Relaxed structures from a DFT study of In on W's site in WO3 (P21/c)

They can include metastable forms and reference structures, such as a clean host or a free molecule. Learned potentials proposed many of the starting structures, and made any amorphous part.

A periodic cell (InO48W15, charge -3), relaxed in r2SCAN:
64
Lattice="0 -10.3897 0 10.5708 0 0.0118 5.0934 -5.1948 7.7434" pbc="T T T"
O 3.926 -6.858 0.025
O 9.301 -6.864 0.026
O 4.035 -1.692 0.015
O 9.236 -1.699 0.014
O 2.431 -10.806 1.538
O 10.085 -10.211 1.572
O 7.607 -10.644 1.734
O 4.979 -10.139 1.716
W 6.536 -9.212 1.672
In 1.263 -9.105 1.726
O 2.386 -5.453 1.689
O 7.692 -5.361 1.657
O 5.018 -4.951 1.667
O 10.287 -4.94 1.708
W 1.281 -4.013 1.671
W 6.547 -3.885 1.766
W 3.81 -11.746 2.2
W 9.32 -11.716 2.209
O 8.085 -8.029 2.172
O 5.559 -7.521 2.161
W 4.004 -6.562 2.225
W 9.161 -6.555 2.225
O 2.829 -2.92 2.244
O 8.089 -2.769 2.202
O 10.816 -2.382 2.186
O 5.448 -2.349 2.188
O 2.947 -7.987 2.286
O 10.718 -7.423 2.286
O 6.501 -9.407 3.832
O 6.511 -4.224 3.844
O 11.785 -4.249 3.848
O 3.762 -11.285 3.913
O 9.293 -11.312 3.937
O 3.955 -6.111 3.937
O 9.046 -6.135 3.939
O 11.792 -9.551 3.962
O 4.844 -13.173 5.413
O 7.634 -12.731 5.401
W 6.458 -9.016 5.549
O 10.185 -8.022 5.527
O 12.882 -7.594 5.523
W 6.442 -14.098 5.639
O 10.196 -13.229 5.586
O 12.846 -12.78 5.569
W 11.736 -8.995 5.621
O 4.91 -8.033 5.558
O 7.576 -7.598 5.569
W 11.745 -3.828 5.56
O 5.368 -10.61 6.036
O 7.966 -10.204 6.035
O 10.658 -5.424 6.037
W 9.137 -11.619 6.066
W 14.416 -11.615 6.067
W 9.122 -6.406 6.068
W 14.437 -6.414 6.07
O 5.352 -5.409 6.085
O 7.977 -5.018 6.081
O 13.248 -5.012 6.057
O 10.637 -10.604 6.169
O 13.252 -10.209 6.15
O 6.412 -13.817 7.442
O 11.695 -14.007 7.687
O 6.432 -8.8 7.69
O 11.692 -8.713 7.741

A periodic cell (InO48W15, charge -1), relaxed in r2SCAN:
64
Lattice="0 -10.3897 0 10.5708 0 0.0118 5.0934 -5.1948 7.7434" pbc="T T T"
O 9.27 -1.461 0.039
O 3.706 -6.882 0.121
O 2.568 -10.657 1.455
O 5.229 -10.231 1.601
O 7.697 -5.277 1.554
O 4.983 -4.971 1.609
O 10.289 -4.809 1.607
W 1.284 -3.88 1.636
W 6.609 -9.069 1.652
O 8.007 -10.428 1.847
In 1.298 -9.06 1.849
O 2.367 -5.41 1.823
O 5.507 -7.555 1.975
W 6.444 -4 1.998
O 10.862 -2.201 1.986
W 3.884 -11.699 2.084
O 8.128 -2.764 2.091
O 5.525 -2.36 2.063
O 8.095 -7.861 2.16
O 10.767 -7.29 2.165
W 3.878 -6.565 2.207
W 9.221 -6.426 2.157
O 2.856 -2.841 2.178
W 9.214 -11.782 2.331
O 2.948 -8.039 2.478
O 10.316 -9.91 2.932
O 3.875 -11.29 3.797
O 6.48 -9.366 3.769
O 6.503 -4.237 3.777
O 11.644 -4.104 3.787
O 11.502 -9.955 3.933
O 4.056 -6.15 3.906
O 9.094 -6.002 3.869
O 9.196 -11.791 4.08
O 4.813 -13.216 5.383
O 10.138 -8.035 5.387
O 12.843 -12.794 5.479
W 6.575 -9.098 5.504
O 7.567 -7.583 5.467
O 12.861 -7.636 5.495
W 11.837 -3.905 5.525
O 7.519 -12.822 5.582
O 4.909 -8.087 5.657
W 6.326 -14.143 5.816
W 11.633 -8.951 5.844
O 13.256 -5.061 5.847
O 10.198 -13.314 5.866
O 7.948 -10.271 5.898
O 13.167 -10.227 5.906
W 14.373 -11.582 5.967
O 5.332 -10.607 5.958
W 14.485 -6.554 6.036
W 9.092 -6.381 5.986
O 5.37 -5.473 5.979
O 10.658 -5.448 5.989
O 7.937 -5.004 6.079
W 9.168 -11.794 6.154
O 10.526 -10.652 6.283
O 6.164 -13.93 7.563
O 6.564 -8.829 7.647
O 11.626 -8.723 7.608
O 11.922 -14.06 7.665
O 14.341 -11.962 7.68
O 9.121 -6.906 7.664

A periodic cell (InO48W15, charge +1), relaxed in r2SCAN:
64
Lattice="0 -10.3897 0 10.5708 0 0.0118 5.0934 -5.1948 7.7434" pbc="T T T"
O 9.445 -6.899 0.034
O 9.131 -1.64 0.014
O 3.905 -6.763 0.078
O 2.441 -10.61 1.022
O 7.681 -5.354 1.485
O 10.094 -10.186 1.623
W 1.199 -3.924 1.647
W 6.598 -3.931 1.612
O 7.563 -10.566 1.714
O 4.935 -10.115 1.729
W 6.5 -9.113 1.653
O 2.404 -5.269 1.734
O 5.022 -4.897 1.692
O 10.25 -4.949 1.748
O 2.658 -2.607 2.047
In 11.782 -9.146 2.065
O 8.029 -7.942 2.112
W 3.971 -11.736 2.185
W 9.197 -11.653 2.226
O 2.825 -7.883 2.245
O 5.468 -7.493 2.163
W 3.944 -6.488 2.237
O 7.959 -2.751 2.173
O 10.645 -2.372 2.185
W 9.174 -6.521 2.264
O 5.399 -2.384 2.338
O 10.667 -7.45 2.435
O 6.486 -9.304 3.817
O 6.59 -4.383 3.798
O 11.786 -4.097 3.825
O 3.713 -11.283 3.873
O 9.106 -11.339 3.962
O 11.902 -9.779 4.037
O 3.946 -6.061 3.961
O 8.918 -6.071 3.961
O 4.899 -13.225 5.405
O 10.26 -8.048 5.405
W 6.383 -3.871 5.435
W 6.397 -8.967 5.535
O 12.909 -7.65 5.472
W 11.67 -3.753 5.539
O 10.154 -13.15 5.558
O 12.868 -12.76 5.632
O 4.911 -7.929 5.556
O 7.601 -7.575 5.629
O 7.536 -12.92 5.717
W 11.875 -9.104 5.667
O 5.324 -10.593 5.937
O 10.564 -5.372 5.938
O 7.877 -10.219 6.037
W 9.271 -6.64 6.014
O 13.149 -5.022 6.042
W 14.434 -11.659 6.093
W 9.082 -11.564 6.117
W 14.358 -6.358 6.086
O 10.579 -10.556 6.189
O 5.304 -5.284 6.228
O 13.274 -10.223 6.295
O 7.838 -5.065 6.423
O 8.025 -14.863 7.744
O 11.601 -13.969 7.669
O 6.297 -8.8 7.658
O 11.628 -8.617 7.656
O 9.324 -6.95 7.726

A periodic cell (InO48W15, atomic moments summing to 0.8 μB), relaxed in r2SCAN:
64
Lattice="0 -10.3897 0 10.5708 0 0.0118 5.0934 -5.1948 7.7434" pbc="T T T"
O 4.047 -1.661 0.044
O 9.207 -1.634 0.049
O 3.786 -6.92 0.063
O 9.361 -6.801 0.097
O 10.514 -9.404 0.452
O 4.947 -5.002 1.509
O 2.532 -10.705 1.616
O 7.666 -5.34 1.641
O 8.017 -10.462 1.739
O 5.216 -10.255 1.743
W 6.57 -9.036 1.7
W 6.418 -4.005 1.665
W 1.275 -3.868 1.687
O 2.349 -5.436 1.779
O 10.291 -4.869 1.758
O 5.507 -7.547 2.044
O 10.806 -2.192 2.011
W 9.081 -11.883 2.243
W 3.899 -11.71 2.22
In 11.861 -9.153 2.159
O 8.088 -7.907 2.202
W 3.842 -6.541 2.212
O 2.825 -2.866 2.207
O 5.482 -2.444 2.226
W 9.236 -6.466 2.274
O 2.979 -8.053 2.424
O 10.73 -7.427 2.415
O 8.062 -2.899 2.358
O 6.552 -9.376 3.81
O 6.42 -4.36 3.769
O 11.743 -4.125 3.834
O 9.259 -11.428 3.942
O 3.834 -11.338 3.937
O 3.991 -6.111 3.906
O 9.031 -6.035 3.972
O 11.657 -9.762 4.099
O 4.879 -13.239 5.514
O 7.564 -12.869 5.499
W 6.523 -9.069 5.54
O 12.886 -7.66 5.482
W 6.395 -3.84 5.451
O 12.896 -12.804 5.611
O 4.913 -8.067 5.598
O 10.182 -7.987 5.551
O 7.589 -7.603 5.593
W 11.807 -3.862 5.57
O 10.221 -13.214 5.674
W 11.683 -8.988 5.702
O 5.355 -10.614 6.01
O 7.93 -10.278 5.98
O 5.357 -5.471 6.014
O 10.608 -5.38 6.046
O 13.226 -5.089 5.961
W 9.161 -11.701 6.122
W 14.401 -11.592 6.131
W 14.464 -6.509 6.064
W 9.083 -6.369 6.105
O 13.228 -10.23 6.208
O 7.885 -5.002 6.175
O 10.56 -10.596 6.316
O 6.167 -14.039 7.661
O 11.787 -14.033 7.703
O 6.47 -8.834 7.695
O 11.7 -8.649 7.714

A periodic cell (InO120W39, charge -3), relaxed in r2SCAN:
160
Lattice="5.0934 -10.3897 7.7434 -10.3788 -5.1948 -7.7494 5.4774 -10.3897 -7.7316" pbc="T T T"
In -3.64 -14.316 -13.719
O -1.045 -16.591 -11.551
O -3.697 -14.696 -11.499
O -6.409 -11.319 -11.537
O 0.009 -18.425 -9.91
O -2.594 -18.004 -9.941
W 1.533 -14.2 -9.949
O -5.286 -13.203 -9.878
O -0.003 -13.217 -9.913
O -2.591 -12.793 -9.893
W -3.748 -14.198 -9.827
W -1.064 -22.003 -9.408
O -2.234 -20.592 -9.394
W -1.063 -16.805 -9.412
O 0.468 -15.824 -9.447
O -2.209 -15.406 -9.35
W -6.368 -11.612 -9.396
W -1.065 -11.601 -9.399
O -4.839 -10.614 -9.434
O 0.47 -10.611 -9.393
O -7.531 -10.206 -9.383
O -2.217 -10.204 -9.442
O -4.835 -15.814 -9.33
O 1.525 -19.182 -7.784
O 1.5 -13.99 -7.812
O -3.775 -8.786 -7.822
O -1.106 -22.433 -7.706
O -1.092 -17.242 -7.706
O -3.77 -13.969 -7.672
O 4.15 -12.062 -7.714
O -6.42 -12.035 -7.69
O -1.148 -12.001 -7.692
O -6.379 -6.878 -7.729
O -0.102 -20.541 -6.057
W 1.448 -19.593 -6.073
O 5.187 -15.381 -6.053
W 1.496 -14.311 -6.08
O -5.381 -10.189 -6.094
O 4.996 -10.222 -6.081
O -0.115 -10.134 -6.076
W 1.447 -9.201 -6.077
W -3.894 -9.124 -6.094
O -7.93 -5.607 -6.11
O 2.61 -21 -6.03
O -2.664 -15.805 -6.031
O 2.585 -15.804 -6.044
O -0.069 -15.385 -6.033
O -2.693 -10.562 -6.014
O 2.505 -10.65 -6.013
O -5.343 -5.013 -6.046
W -3.837 -14.425 -5.923
O -2.294 -18.368 -5.581
O 0.409 -17.986 -5.56
O 2.94 -13.208 -5.6
O 0.333 -12.77 -5.615
O -2.293 -7.985 -5.568
O -4.879 -7.598 -5.611
O 0.379 -7.561 -5.572
W -6.562 -6.588 -5.55
O 3.137 -23.586 -5.458
O 0.347 -23.02 -5.452
W -1.191 -22.154 -5.498
O 2.988 -18.404 -5.546
W -1.105 -16.951 -5.546
W 4.1 -16.967 -5.533
O -2.319 -13.153 -5.497
O -4.946 -12.765 -5.51
O 5.664 -12.808 -5.527
W -6.448 -11.77 -5.528
W -1.2 -11.738 -5.53
W 4.195 -11.714 -5.528
O -7.544 -8.137 -5.514
O 2.961 -7.997 -5.547
W -1.153 -6.582 -5.534
O 1.414 -19.838 -3.919
O 6.68 -14.661 -3.897
O -3.877 -14.624 -3.923
O 1.396 -14.607 -3.916
O -3.895 -9.423 -3.922
O 1.38 -9.409 -3.912
O -3.898 -4.225 -3.928
O 4.145 -21.712 -3.799
O -1.174 -16.595 -3.827
O 4.072 -16.576 -3.816
O 4.082 -11.397 -3.786
O -6.549 -11.283 -3.838
O -1.142 -11.314 -3.819
O -1.206 -6.184 -3.815
O -5.51 -13.159 -2.316
O -2.745 -12.74 -2.316
W 1.343 -19.405 -2.213
W 6.642 -19.409 -2.19
O -0.179 -18.424 -2.22
O 5.1 -18.417 -2.155
O -2.782 -18.006 -2.2
O 2.501 -18.003 -2.192
O 7.774 -17.987 -2.184
W 1.343 -14.214 -2.205
W 6.64 -14.218 -2.196
O -0.181 -13.212 -2.173
O 5.105 -13.22 -2.17
O 2.496 -12.816 -2.171
W -3.939 -9.016 -2.216
W 1.344 -9.021 -2.198
O -0.184 -8.02 -2.16
O -2.789 -7.606 -2.199
O 2.498 -7.611 -2.181
W 1.354 -3.819 -2.207
O -0.188 -2.838 -2.208
O -2.798 -2.421 -2.211
W -3.944 -14.104 -2.086
O 8.151 -20.603 -1.695
W -1.253 -16.798 -1.682
W 4.029 -16.813 -1.662
O -5.033 -15.817 -1.741
O 0.297 -15.827 -1.692
O 5.556 -15.816 -1.671
O -2.379 -15.411 -1.741
O 2.88 -15.409 -1.702
W -1.259 -11.605 -1.679
W 4.03 -11.62 -1.658
O -5.013 -10.612 -1.688
O 0.284 -10.604 -1.656
O -2.403 -10.193 -1.696
O 2.871 -10.214 -1.703
W -1.265 -6.413 -1.673
O 0.263 -5.419 -1.682
O -2.418 -5.012 -1.706
O -3.96 -13.906 -0.29
O 1.314 -13.996 -0.056
O 6.578 -13.93 -0.053
O 6.631 -19.171 -0.046
O -1.337 -12.022 0.028
O 1.359 -8.748 -0.05
O -1.338 -6.825 0.036
O 1.3 -3.557 -0.042
O 3.962 -17.205 0.05
O 3.93 -12.045 0.051
O 7.686 -15.757 1.639
O -0.262 -10.139 1.64
O 2.364 -5.443 1.638
O 2.429 -15.774 1.699
O 5.028 -15.355 1.703
W 1.239 -14.389 1.662
W 6.554 -14.343 1.658
O 2.402 -10.582 1.696
O 4.995 -10.198 1.702
W 1.263 -9.158 1.659
W 1.257 -4.007 1.66
O 0.261 -12.731 2.145
O 2.797 -13.209 2.192
O 5.468 -12.762 2.197
W -1.312 -11.772 2.224
W 3.917 -11.789 2.207
O 2.777 -7.989 2.228
O 0.174 -7.565 2.155
O 6.524 -14.631 3.832
O 1.191 -9.421 3.828
O 3.846 -11.383 3.915
W 3.853 -11.612 6.063

A periodic cell (InO120W39, charge -1), relaxed in r2SCAN:
160
Lattice="5.0934 -10.3897 7.7434 -10.3788 -5.1948 -7.7494 5.4774 -10.3897 -7.7316" pbc="T T T"
In -3.553 -14.259 -13.6
O -5.147 -15.135 -12.555
O -1.001 -16.615 -11.581
O -3.972 -15.119 -11.556
O -6.331 -11.243 -11.54
O -2.597 -18.029 -9.964
O -5.3 -13.213 -9.974
O -2.596 -12.85 -10.008
O 0.028 -18.414 -9.894
W 1.57 -14.198 -9.908
O 0.028 -13.204 -9.903
O -2.264 -15.443 -9.566
W -3.786 -14.161 -9.606
W -1.061 -16.811 -9.46
O -2.229 -10.237 -9.501
W -1.056 -21.994 -9.425
O -2.229 -20.606 -9.446
O 0.445 -15.793 -9.438
W -6.349 -11.587 -9.433
W -1.039 -11.611 -9.434
O -4.82 -10.609 -9.419
O 0.476 -10.605 -9.364
O -7.521 -10.192 -9.401
O -4.9 -15.85 -9.238
O 1.606 -19.175 -7.803
O -3.774 -13.971 -7.825
O 1.524 -14.015 -7.788
O -3.711 -8.775 -7.835
O -1.11 -22.413 -7.723
O -1.166 -17.184 -7.739
O -6.424 -12.043 -7.734
O -1.162 -12.014 -7.728
O -6.392 -6.879 -7.741
O 4.33 -11.789 -7.6
O -0.085 -20.478 -6.12
W 1.484 -19.564 -6.094
O -2.671 -15.776 -6.073
O -0.079 -15.375 -6.077
O 5.206 -15.347 -6.057
W 1.409 -14.348 -6.06
O -5.315 -10.201 -6.142
O 0.112 -10.241 -6.088
W -3.875 -9.092 -6.112
W 1.52 -9.114 -6.051
O -7.928 -5.586 -6.145
O 2.625 -20.989 -6.002
O 2.613 -15.757 -5.972
O -2.58 -10.52 -6.02
O -5.34 -5 -6.014
O 2.882 -10.445 -5.928
W -3.864 -14.447 -5.729
O -4.86 -7.588 -5.67
O -2.299 -18.377 -5.553
O 0.404 -17.944 -5.627
W -1.148 -16.988 -5.57
O -2.289 -13.163 -5.577
O 3.022 -13.163 -5.629
O -4.906 -12.763 -5.627
O 0.389 -12.779 -5.626
W -6.443 -11.756 -5.574
W -1.199 -11.734 -5.562
O 0.402 -7.598 -5.624
W -6.564 -6.582 -5.578
O 0.416 -22.932 -5.502
W -1.132 -22.079 -5.502
O 2.996 -18.372 -5.519
W 4.122 -16.946 -5.515
O 5.725 -12.701 -5.532
O -7.52 -8.13 -5.494
O -2.277 -7.993 -5.524
O 3.004 -7.9 -5.501
W -1.166 -6.576 -5.531
O 3.209 -23.577 -5.371
W 4.128 -11.784 -5.362
O -3.86 -14.62 -3.954
O 1.381 -19.81 -3.948
O -1.188 -16.581 -3.859
O 1.402 -14.555 -3.915
O 6.61 -14.63 -3.892
O -6.467 -11.319 -3.873
O -3.91 -9.421 -3.948
O 1.413 -9.419 -3.901
O -3.876 -4.178 -3.893
O 4.22 -21.671 -3.806
O 4.131 -16.571 -3.797
O -1.14 -11.378 -3.839
O -1.12 -6.204 -3.814
O 3.933 -11.7 -3.629
O -5.484 -13.196 -2.289
O -2.773 -12.777 -2.263
W 1.362 -19.403 -2.237
W 6.657 -19.403 -2.192
O -0.18 -18.428 -2.207
O -2.795 -18.004 -2.22
O 2.52 -18.012 -2.232
O 7.795 -17.992 -2.218
W 1.322 -14.235 -2.181
W 6.626 -14.218 -2.18
W -3.915 -9.021 -2.241
W 1.396 -9.015 -2.191
O -2.759 -7.62 -2.239
O 2.506 -7.59 -2.224
W 1.343 -3.825 -2.189
O 5.118 -18.424 -2.111
O -0.222 -13.248 -2.136
O -0.164 -8.041 -2.119
O -0.198 -2.836 -2.102
O -2.754 -2.41 -2.083
O 5.076 -13.261 -2.037
O 2.421 -12.833 -2.031
W -3.94 -14.111 -1.929
O -4.978 -15.818 -1.821
O -2.403 -10.217 -1.754
O 8.178 -20.591 -1.698
W -1.262 -16.826 -1.696
O 0.283 -15.852 -1.705
O -2.392 -15.41 -1.733
O 2.875 -15.424 -1.717
W -1.229 -11.609 -1.671
O -5.007 -10.607 -1.699
O 0.282 -10.617 -1.651
O 2.857 -10.228 -1.668
W -1.239 -6.442 -1.657
O -2.409 -5.043 -1.729
W 4.037 -16.813 -1.648
O 5.567 -15.834 -1.624
W 4.005 -11.659 -1.551
O 0.275 -5.425 -1.642
O -4.033 -13.924 -0.179
O 6.734 -19.164 -0.026
O 1.32 -14.064 -0.026
O 6.624 -13.936 -0.039
O -1.358 -12.006 0.041
O 1.406 -8.742 -0.044
O 1.34 -3.543 -0.02
O 3.921 -17.218 0.06
O -1.355 -6.819 0.054
O 3.871 -12.083 0.155
O -0.248 -10.119 1.613
O 7.699 -15.727 1.673
O 5.021 -15.377 1.663
W 1.236 -14.381 1.698
W 6.526 -14.355 1.663
O 2.411 -10.578 1.749
O 5.006 -10.19 1.693
W 1.282 -9.145 1.663
O 2.397 -5.411 1.675
W 1.258 -3.965 1.683
O 2.437 -15.789 1.776
O 0.301 -12.704 2.114
O 0.198 -7.545 2.144
O 5.482 -12.758 2.206
W 3.905 -11.811 2.246
W -1.275 -11.736 2.223
O 2.81 -7.984 2.224
O 2.812 -13.233 2.264
O 6.462 -14.622 3.847
O 1.177 -9.41 3.828
O 3.869 -11.393 3.951
W 3.885 -11.585 6.124

A periodic cell (InO120W39, charge +1), relaxed in r2SCAN:
160
Lattice="5.0934 -10.3897 7.7434 -10.3788 -5.1948 -7.7494 5.4774 -10.3897 -7.7316" pbc="T T T"
In -3.669 -14.39 -13.446
O -1.091 -16.476 -11.631
O -3.643 -14.885 -11.454
O -6.363 -11.368 -11.549
O 0.035 -18.397 -9.979
O -2.569 -17.969 -9.918
W 1.639 -14.297 -9.946
O 0.054 -13.262 -9.928
O -5.249 -13.204 -9.944
O -2.56 -12.821 -9.929
W -3.739 -14.197 -9.83
O 0.498 -15.826 -9.472
W -1.084 -21.955 -9.405
O -2.224 -20.564 -9.411
W -1.054 -16.799 -9.381
W -0.93 -11.748 -9.406
W -6.343 -11.579 -9.409
O -4.801 -10.616 -9.447
O 0.491 -10.632 -9.413
O -2.153 -10.258 -9.395
O -7.495 -10.182 -9.407
O -4.838 -15.792 -9.276
O -2.18 -15.397 -9.289
O 1.486 -19.165 -7.772
O 1.517 -13.973 -7.793
O -3.776 -13.893 -7.785
O -3.774 -8.777 -7.798
O -1.135 -22.378 -7.705
O -1.026 -17.239 -7.686
O -1.058 -12.076 -7.691
O 4.101 -12.107 -7.704
O -6.373 -11.994 -7.698
O -6.172 -7.014 -7.729
O -7.861 -5.431 -6.706
O 5.048 -10.256 -6.176
O 2.618 -20.987 -6.056
W 1.46 -19.59 -6.066
O -2.657 -15.754 -6.097
O 2.628 -15.797 -6.082
W -3.809 -14.371 -6.089
W 1.541 -14.344 -6.073
O -2.662 -10.598 -6.101
W -3.779 -9.196 -6.085
W 1.438 -9.192 -6.062
O -0.091 -20.525 -6.01
O -0.054 -15.376 -6
O 5.232 -15.391 -6.034
O 2.521 -10.625 -6.035
O -5.326 -10.172 -6.027
O -0.123 -10.172 -5.986
O 0.34 -23.046 -5.595
O 2.987 -18.379 -5.556
O -2.302 -18.319 -5.593
O -2.333 -13.174 -5.558
O 2.924 -13.178 -5.553
O 2.942 -7.984 -5.572
O -2.321 -7.947 -5.591
O -7.666 -7.841 -5.63
W -6.359 -6.578 -5.579
O 3.097 -23.592 -5.523
W -1.197 -22.147 -5.525
O 0.386 -17.977 -5.455
W 4.135 -16.978 -5.513
W -1.089 -16.925 -5.5
O -4.918 -12.792 -5.519
O 0.348 -12.794 -5.519
O 5.602 -12.82 -5.505
W -6.421 -11.76 -5.529
W -1.141 -11.788 -5.496
W 4.167 -11.698 -5.507
O -4.907 -7.607 -5.463
O 0.354 -7.581 -5.531
W -1.134 -6.546 -5.53
O 1.534 -19.885 -3.899
O -3.814 -14.708 -3.927
O 1.428 -14.636 -3.906
O 6.736 -14.584 -3.905
O -3.801 -9.433 -3.913
O 1.436 -9.42 -3.897
O -3.823 -4.266 -3.924
O 4.103 -21.75 -3.786
O 4.059 -16.555 -3.808
O -1.271 -16.522 -3.779
O -6.501 -11.365 -3.812
O -1.288 -11.426 -3.78
O 4.091 -11.314 -3.787
O -1.23 -6.166 -3.815
O -0.102 -18.484 -2.269
W -4.002 -14.282 -2.255
W 1.571 -19.545 -2.183
W 6.64 -19.382 -2.186
O 5.115 -18.395 -2.173
O -2.755 -17.962 -2.151
O 2.541 -18.021 -2.175
O 7.805 -17.994 -2.162
W 1.355 -14.189 -2.214
W 6.641 -14.168 -2.204
O -5.447 -13.232 -2.174
O -0.185 -13.209 -2.195
O 5.113 -13.176 -2.202
O 2.51 -12.803 -2.198
W -3.925 -9.008 -2.213
W 1.392 -9.022 -2.19
O -0.158 -8.013 -2.189
O 2.521 -7.608 -2.16
W 1.358 -3.79 -2.197
O -0.149 -2.773 -2.202
O -2.763 -2.421 -2.221
O -2.751 -7.621 -2.147
O -2.803 -12.965 -1.948
W -1.055 -17.068 -1.704
W 4.041 -16.776 -1.657
O 0.232 -15.798 -1.702
O 5.559 -15.772 -1.704
O 2.846 -15.414 -1.665
O -5.019 -10.604 -1.702
O 0.25 -10.603 -1.7
O -2.446 -10.268 -1.657
O 2.858 -10.216 -1.655
W -1.195 -6.462 -1.665
O 0.289 -5.399 -1.713
O -2.378 -5.021 -1.675
O 8.146 -20.601 -1.638
W -1.245 -11.622 -1.629
W 4.041 -11.608 -1.627
O -5.026 -15.754 -1.549
O -2.511 -15.493 -1.283
O 1.323 -13.926 -0.055
O 6.576 -13.922 -0.055
O 1.277 -3.565 -0.054
O 6.564 -19.176 -0.03
O -2.248 -14.907 0.01
O 1.305 -8.762 -0.045
O -1.252 -6.832 0.045
O 4.014 -17.182 0.051
O 3.935 -12.058 0.066
O -1.234 -11.999 0.085
O 2.449 -15.73 1.658
O 7.702 -15.731 1.656
O -0.233 -15.367 1.674
O 5.047 -15.346 1.734
W 1.291 -14.333 1.651
W 6.572 -14.313 1.66
O 2.439 -10.551 1.7
O -0.25 -10.151 1.71
O 5.036 -10.169 1.677
W 1.265 -9.162 1.668
O 2.463 -5.313 1.696
W 1.25 -3.964 1.659
O 2.799 -13.155 2.231
O 0.244 -12.751 2.213
O 5.472 -12.742 2.206
W -1.316 -11.781 2.232
W 3.946 -11.747 2.238
O 2.776 -7.937 2.177
O 0.191 -7.575 2.211
O 6.553 -14.57 3.841
O 1.241 -9.409 3.843
O 3.918 -11.309 3.944
W 3.795 -11.626 6.102

A periodic cell (InO120W39, atomic moments summing to 0.8 μB), relaxed in r2SCAN:
160
Lattice="5.0934 -10.3897 7.7434 -10.3788 -5.1948 -7.7494 5.4774 -10.3897 -7.7316" pbc="T T T"
In -3.514 -14.289 -13.377
O -1.031 -16.557 -11.549
O -6.343 -11.257 -11.526
O -3.781 -14.893 -11.438
O -2.58 -18.008 -9.95
O -2.557 -12.828 -9.999
O 0.03 -18.407 -9.908
W 1.535 -14.218 -9.926
O -5.255 -13.173 -9.911
O 0.027 -13.194 -9.902
W -3.744 -14.175 -9.817
O -2.23 -10.224 -9.452
W -1.062 -21.994 -9.397
O -2.235 -20.607 -9.437
W -1.072 -16.815 -9.385
O 0.456 -15.803 -9.402
W -6.367 -11.576 -9.398
W -1.038 -11.583 -9.401
O -4.837 -10.584 -9.391
O -7.533 -10.195 -9.395
O -4.874 -15.788 -9.258
O -2.222 -15.423 -9.327
O 0.482 -10.584 -9.346
O 1.555 -19.166 -7.777
O 1.527 -13.982 -7.773
O -3.751 -13.905 -7.781
O -3.741 -8.764 -7.807
O -1.113 -22.406 -7.694
O -1.133 -17.294 -7.693
O -6.441 -12.032 -7.699
O -1.156 -12.023 -7.705
O 4.183 -11.967 -7.662
O -6.407 -6.882 -7.715
O 0.139 -25.114 -7.313
O -0.149 -15.412 -6.157
O -0.068 -20.53 -6.069
W 1.483 -19.565 -6.068
O -2.7 -15.803 -6.095
W -3.845 -14.408 -6.074
W 1.335 -14.41 -6.074
O 0.094 -10.261 -6.08
O -5.331 -10.205 -6.113
W -3.881 -9.095 -6.087
W 1.467 -9.091 -6.067
O -7.938 -5.569 -6.115
O 2.638 -20.975 -6.003
O 2.56 -15.775 -5.994
O 5.178 -15.322 -6.046
O -2.599 -10.531 -6.014
O 2.875 -10.461 -6.034
O -5.345 -4.983 -6.047
O -2.318 -13.183 -5.556
O -4.933 -12.785 -5.567
O 0.351 -12.813 -5.593
O 5.676 -12.647 -5.638
O -4.88 -7.591 -5.623
O 0.372 -7.604 -5.628
W -1.148 -22.102 -5.481
O -2.326 -18.394 -5.509
O 2.983 -18.364 -5.534
O 0.377 -17.968 -5.544
W -1.172 -17.019 -5.532
W 4.124 -16.939 -5.524
W 3.997 -11.884 -5.516
W -6.429 -11.753 -5.544
W -1.218 -11.754 -5.54
O -7.549 -8.093 -5.48
O -2.292 -7.994 -5.527
O 2.97 -7.913 -5.494
W -6.563 -6.566 -5.536
W -1.214 -6.549 -5.545
O 3.237 -23.535 -5.423
O 0.359 -23.049 -5.428
O 2.949 -13.274 -5.409
O -3.85 -14.618 -4
O 1.396 -19.823 -3.916
O 1.286 -14.656 -3.919
O 6.631 -14.596 -3.91
O -3.904 -9.432 -3.929
O 1.416 -9.421 -3.926
O -3.896 -4.202 -3.909
O 4.219 -21.649 -3.786
O 4.096 -16.558 -3.807
O -1.225 -16.537 -3.842
O -1.205 -11.4 -3.816
O 4.122 -11.368 -3.827
O -6.47 -11.316 -3.845
O -1.165 -6.18 -3.832
W -3.957 -14.231 -2.284
W 1.343 -19.395 -2.212
W 6.641 -19.384 -2.203
O -0.177 -18.39 -2.205
O -2.79 -18.011 -2.223
O 2.516 -18.01 -2.203
O 7.805 -17.994 -2.212
W 1.328 -14.214 -2.217
W 6.628 -14.2 -2.198
O -5.473 -13.215 -2.246
O 5.105 -13.193 -2.158
O 2.489 -12.831 -2.243
W -3.929 -9.019 -2.223
W 1.373 -9.002 -2.219
O -0.162 -8.013 -2.165
O -2.756 -7.629 -2.213
O 2.526 -7.603 -2.223
W 1.328 -3.818 -2.212
O -0.205 -2.845 -2.161
O -2.775 -2.42 -2.151
O 5.116 -18.393 -2.149
O -0.201 -13.211 -2.143
O -2.809 -12.848 -2.092
O -5.016 -15.862 -1.87
O 8.167 -20.59 -1.693
W -1.279 -16.812 -1.661
W 4.019 -16.797 -1.663
O 0.234 -15.802 -1.663
O 5.537 -15.786 -1.657
O -2.462 -15.42 -1.669
O 2.842 -15.416 -1.715
O -5.012 -10.612 -1.679
O 0.265 -10.59 -1.677
O -2.424 -10.232 -1.709
O 2.847 -10.225 -1.715
W -1.252 -6.425 -1.66
O 0.271 -5.422 -1.666
O -2.414 -5.029 -1.722
W -1.238 -11.605 -1.644
W 4.028 -11.61 -1.647
O -4.23 -14.166 -0.108
O 1.333 -13.99 -0.051
O 6.604 -13.934 -0.051
O 1.396 -8.723 -0.06
O 6.684 -19.131 -0.038
O 3.93 -17.204 0.046
O 3.875 -12.064 0.046
O 1.33 -3.552 -0.04
O -1.285 -11.975 0.072
O -1.345 -6.805 0.051
O 5.009 -10.181 1.641
O -0.244 -10.086 1.634
W 1.307 -9.123 1.646
O 2.415 -15.788 1.739
O 7.697 -15.735 1.669
O 5.013 -15.378 1.655
W 6.52 -14.368 1.651
W 1.218 -14.343 1.666
O 2.411 -10.571 1.691
O 2.38 -5.388 1.683
W 1.254 -3.958 1.666
O 0.324 -12.69 2.146
O 0.185 -7.53 2.148
O 2.83 -13.239 2.195
O 5.476 -12.746 2.162
W 3.91 -11.803 2.193
W -1.246 -11.687 2.237
O 2.781 -7.965 2.236
O 6.457 -14.624 3.824
O 1.189 -9.415 3.825
O 3.834 -11.398 3.9
W 3.816 -11.614 6.073
